Relaxed structures: HfWSi2C4

The Si and W atoms of HfWSi2C4 were arranged in different patterns on the sites that they share. All patterns used one cell of 16 atoms with 6 of these sites, and the atoms and the lattice relaxed.

HfWSi2C4 (P3m1), P3m1 order with 20% unlike pairs, relaxed in r2SCAN (VASP):
{"group": "P3m1", "cell": {"a": 3.208, "c": 11.024}, "sites": [["C", "1a", 0, 0, 0.0233], ["C", "1a", 0, 0, 0.4733], ["C", "1b", "1/3", "2/3", 0.2483], ["C", "1c", "2/3", "1/3", 0.7655], ["Hf", "1a", 0, 0, 0.6769], ["Si", "1a", 0, 0, 0.198], ["Si", "1b", "1/3", "2/3", 0.4247], ["W", "1c", "2/3", "1/3", 0.942]]}

HfWSi2C4 (P3m1), P3m1 order with 20% unlike pairs, relaxed in PBEsol (VASP):
{"group": "P3m1", "cell": {"a": 3.191, "c": 11.032}, "sites": [["C", "1a", 0, 0, 0.5266], ["C", "1a", 0, 0, 0.9759], ["C", "1b", "1/3", "2/3", 0.2346], ["C", "1c", "2/3", "1/3", 0.7513], ["Hf", "1a", 0, 0, 0.3243], ["Si", "1a", 0, 0, 0.8016], ["Si", "1c", "2/3", "1/3", 0.5752], ["W", "1b", "1/3", "2/3", 0.0587]]}

HfWSi2C4 (P3m1), P3m1 order with 20% unlike pairs, relaxed in MS-PBEl (VASP):
{"group": "P3m1", "cell": {"a": 3.206, "c": 11.079}, "sites": [["C", "1a", 0, 0, 0.2346], ["C", "1b", "1/3", "2/3", 0.5267], ["C", "1b", "1/3", "2/3", 0.9759], ["C", "1c", "2/3", "1/3", 0.7514], ["Hf", "1b", "1/3", "2/3", 0.3235], ["Si", "1b", "1/3", "2/3", 0.8018], ["Si", "1c", "2/3", "1/3", 0.5754], ["W", "1a", 0, 0, 0.0588]]}

HfWSi2C4 (P3m1), P3m1 order with 40% unlike pairs, relaxed in r2SCAN (VASP):
{"group": "P3m1", "cell": {"a": 3.214, "c": 11.064}, "sites": [["C", "1a", 0, 0, 0.7704], ["C", "1b", "1/3", "2/3", 0.4832], ["C", "1b", "1/3", "2/3", 0.9919], ["C", "1c", "2/3", "1/3", 0.2598], ["Hf", "1b", "1/3", "2/3", 0.6891], ["Si", "1a", 0, 0, 0.9396], ["Si", "1c", "2/3", "1/3", 0.4353], ["W", "1b", "1/3", "2/3", 0.1827]]}

HfWSi2C4 (P3m1), P3m1 order with 40% unlike pairs, relaxed in PBEsol (VASP):
{"group": "P3m1", "cell": {"a": 3.199, "c": 11.067}, "sites": [["C", "1a", 0, 0, 0.0071], ["C", "1a", 0, 0, 0.5174], ["C", "1b", "1/3", "2/3", 0.2291], ["C", "1c", "2/3", "1/3", 0.7402], ["Hf", "1a", 0, 0, 0.3123], ["Si", "1b", "1/3", "2/3", 0.06], ["Si", "1c", "2/3", "1/3", 0.564], ["W", "1a", 0, 0, 0.818]]}

HfWSi2C4 (P3m1), P3m1 order with 40% unlike pairs, relaxed in MS-PBEl (VASP):
{"group": "P3m1", "cell": {"a": 3.212, "c": 11.12}, "sites": [["C", "1a", 0, 0, 0.0084], ["C", "1a", 0, 0, 0.517], ["C", "1b", "1/3", "2/3", 0.7397], ["C", "1c", "2/3", "1/3", 0.2291], ["Hf", "1a", 0, 0, 0.3113], ["Si", "1b", "1/3", "2/3", 0.5646], ["Si", "1c", "2/3", "1/3", 0.0599], ["W", "1a", 0, 0, 0.8181]]}

HfWSi2C4 (P3m1), P3m1 order with 30% unlike pairs, relaxed in r2SCAN (VASP):
{"group": "P3m1", "cell": {"a": 3.219, "c": 22.054}, "sites": [["C", "1a", 0, 0, 0.1323], ["C", "1a", 0, 0, 0.6127], ["C", "1b", "1/3", "2/3", 0.3885], ["C", "1b", "1/3", "2/3", 0.8873], ["C", "1c", "2/3", "1/3", 0.2446], ["C", "1c", "2/3", "1/3", 0.4996], ["C", "1c", "2/3", "1/3", 0.7431], ["C", "1c", "2/3", "1/3", 0.9986], ["Hf", "1c", "2/3", "1/3", 0.3475], ["Hf", "1c", "2/3", "1/3", 0.8453], ["Si", "1a", 0, 0, 0.2207], ["Si", "1b", "1/3", "2/3", 0.472], ["Si", "1b", "1/3", "2/3", 0.9715], ["Si", "1c", "2/3", "1/3", 0.5858], ["W", "1a", 0, 0, 0.7086], ["W", "1c", "2/3", "1/3", 0.0939]]}

HfWSi2C4 (P3m1), P3m1 order with 30% unlike pairs, relaxed in PBEsol (VASP):
{"group": "P3m1", "cell": {"a": 3.205, "c": 22.051}, "sites": [["C", "1a", 0, 0, 0.1322], ["C", "1a", 0, 0, 0.6131], ["C", "1b", "1/3", "2/3", 0.3886], ["C", "1b", "1/3", "2/3", 0.8874], ["C", "1c", "2/3", "1/3", 0.2443], ["C", "1c", "2/3", "1/3", 0.4999], ["C", "1c", "2/3", "1/3", 0.7431], ["C", "1c", "2/3", "1/3", 0.999], ["Hf", "1c", "2/3", "1/3", 0.347], ["Hf", "1c", "2/3", "1/3", 0.8446], ["Si", "1a", 0, 0, 0.221], ["Si", "1b", "1/3", "2/3", 0.4723], ["Si", "1b", "1/3", "2/3", 0.9717], ["Si", "1c", "2/3", "1/3", 0.5861], ["W", "1a", 0, 0, 0.7082], ["W", "1c", "2/3", "1/3", 0.0935]]}

HfWSi2C4 (P3m1), P3m1 order with 30% unlike pairs, relaxed in MS-PBEl (VASP):
{"group": "P3m1", "cell": {"a": 3.218, "c": 22.159}, "sites": [["C", "1a", 0, 0, 0.1325], ["C", "1a", 0, 0, 0.6126], ["C", "1b", "1/3", "2/3", 0.3888], ["C", "1b", "1/3", "2/3", 0.8874], ["C", "1c", "2/3", "1/3", 0.2446], ["C", "1c", "2/3", "1/3", 0.4999], ["C", "1c", "2/3", "1/3", 0.7433], ["C", "1c", "2/3", "1/3", 0.9982], ["Hf", "1c", "2/3", "1/3", 0.3474], ["Hf", "1c", "2/3", "1/3", 0.845], ["Si", "1a", 0, 0, 0.2207], ["Si", "1b", "1/3", "2/3", 0.4724], ["Si", "1b", "1/3", "2/3", 0.9717], ["Si", "1c", "2/3", "1/3", 0.5861], ["W", "1a", 0, 0, 0.7081], ["W", "1c", "2/3", "1/3", 0.0933]]}

HfWSi2C4 (P3m1), P3m1 order with 10% unlike pairs, relaxed in r2SCAN (VASP):
{"group": "P3m1", "cell": {"a": 3.224, "c": 21.877}, "sites": [["C", "1a", 0, 0, 0.3757], ["C", "1a", 0, 0, 0.8921], ["C", "1b", "1/3", "2/3", 0.0038], ["C", "1b", "1/3", "2/3", 0.2311], ["C", "1b", "1/3", "2/3", 0.5052], ["C", "1b", "1/3", "2/3", 0.7482], ["C", "1c", "2/3", "1/3", 0.1174], ["C", "1c", "2/3", "1/3", 0.6354], ["Hf", "1b", "1/3", "2/3", 0.333], ["Hf", "1b", "1/3", "2/3", 0.8518], ["Si", "1a", 0, 0, 0.977], ["Si", "1b", "1/3", "2/3", 0.0915], ["Si", "1c", "2/3", "1/3", 0.2056], ["Si", "1c", "2/3", "1/3", 0.7233], ["W", "1a", 0, 0, 0.4655], ["W", "1b", "1/3", "2/3", 0.5954]]}

HfWSi2C4 (P3m1), P3m1 order with 10% unlike pairs, relaxed in PBEsol (VASP):
{"group": "P3m1", "cell": {"a": 3.21, "c": 21.875}, "sites": [["C", "1a", 0, 0, 0.3756], ["C", "1a", 0, 0, 0.8923], ["C", "1b", "1/3", "2/3", 0.0041], ["C", "1b", "1/3", "2/3", 0.2311], ["C", "1b", "1/3", "2/3", 0.5053], ["C", "1b", "1/3", "2/3", 0.7479], ["C", "1c", "2/3", "1/3", 0.1176], ["C", "1c", "2/3", "1/3", 0.6353], ["Hf", "1b", "1/3", "2/3", 0.3325], ["Hf", "1b", "1/3", "2/3", 0.8513], ["Si", "1a", 0, 0, 0.9774], ["Si", "1b", "1/3", "2/3", 0.0918], ["Si", "1c", "2/3", "1/3", 0.2058], ["Si", "1c", "2/3", "1/3", 0.7236], ["W", "1a", 0, 0, 0.4651], ["W", "1b", "1/3", "2/3", 0.5953]]}

HfWSi2C4 (P3m1), P3m1 order with 10% unlike pairs, relaxed in MS-PBEl (VASP):
{"group": "P3m1", "cell": {"a": 3.224, "c": 21.972}, "sites": [["C", "1a", 0, 0, 0.3756], ["C", "1a", 0, 0, 0.8924], ["C", "1b", "1/3", "2/3", 0.0041], ["C", "1b", "1/3", "2/3", 0.2311], ["C", "1b", "1/3", "2/3", 0.5052], ["C", "1b", "1/3", "2/3", 0.7481], ["C", "1c", "2/3", "1/3", 0.1176], ["C", "1c", "2/3", "1/3", 0.6355], ["Hf", "1b", "1/3", "2/3", 0.3328], ["Hf", "1b", "1/3", "2/3", 0.8516], ["Si", "1a", 0, 0, 0.9773], ["Si", "1b", "1/3", "2/3", 0.0917], ["Si", "1c", "2/3", "1/3", 0.2057], ["Si", "1c", "2/3", "1/3", 0.7232], ["W", "1a", 0, 0, 0.465], ["W", "1b", "1/3", "2/3", 0.5951]]}
